Relaxed structures: Hf3Zr5N8

The Zr and Hf atoms of Hf3Zr5N8 were arranged in different patterns on the sites that they share. All patterns used one cell of 16 atoms with 8 of these sites, and the atoms and the lattice relaxed.

Hf3Zr5N8 (P3m1), relaxed in r2SCAN (VASP):
{"group": "P3m1", "cell": {"a": 3.166, "c": 21.849}, "sites": [["Hf", "1a", 0, 0, 0.0654], ["Hf", "1a", 0, 0, 0.5643], ["Hf", "1b", "1/3", "2/3", 0.1891], ["N", "1c", "2/3", "1/3", 0.0046], ["N", "1c", "2/3", "1/3", 0.1273], ["N", "1c", "2/3", "1/3", 0.2499], ["N", "1c", "2/3", "1/3", 0.3766], ["N", "1c", "2/3", "1/3", 0.5032], ["N", "1c", "2/3", "1/3", 0.6253], ["N", "1c", "2/3", "1/3", 0.7519], ["N", "1c", "2/3", "1/3", 0.878], ["Zr", "1a", 0, 0, 0.3138], ["Zr", "1a", 0, 0, 0.8149], ["Zr", "1b", "1/3", "2/3", 0.4396], ["Zr", "1b", "1/3", "2/3", 0.6891], ["Zr", "1b", "1/3", "2/3", 0.9407]]}

Hf3Zr5N8 (P3m1), relaxed in LDA (VASP):
{"group": "P3m1", "cell": {"a": 3.129, "c": 21.57}, "sites": [["Hf", "1a", 0, 0, 0.0654], ["Hf", "1a", 0, 0, 0.5643], ["Hf", "1b", "1/3", "2/3", 0.1891], ["N", "1c", "2/3", "1/3", 0.0044], ["N", "1c", "2/3", "1/3", 0.1273], ["N", "1c", "2/3", "1/3", 0.2501], ["N", "1c", "2/3", "1/3", 0.3766], ["N", "1c", "2/3", "1/3", 0.503], ["N", "1c", "2/3", "1/3", 0.6255], ["N", "1c", "2/3", "1/3", 0.7519], ["N", "1c", "2/3", "1/3", 0.878], ["Zr", "1a", 0, 0, 0.3138], ["Zr", "1a", 0, 0, 0.8149], ["Zr", "1b", "1/3", "2/3", 0.4396], ["Zr", "1b", "1/3", "2/3", 0.6891], ["Zr", "1b", "1/3", "2/3", 0.9406]]}
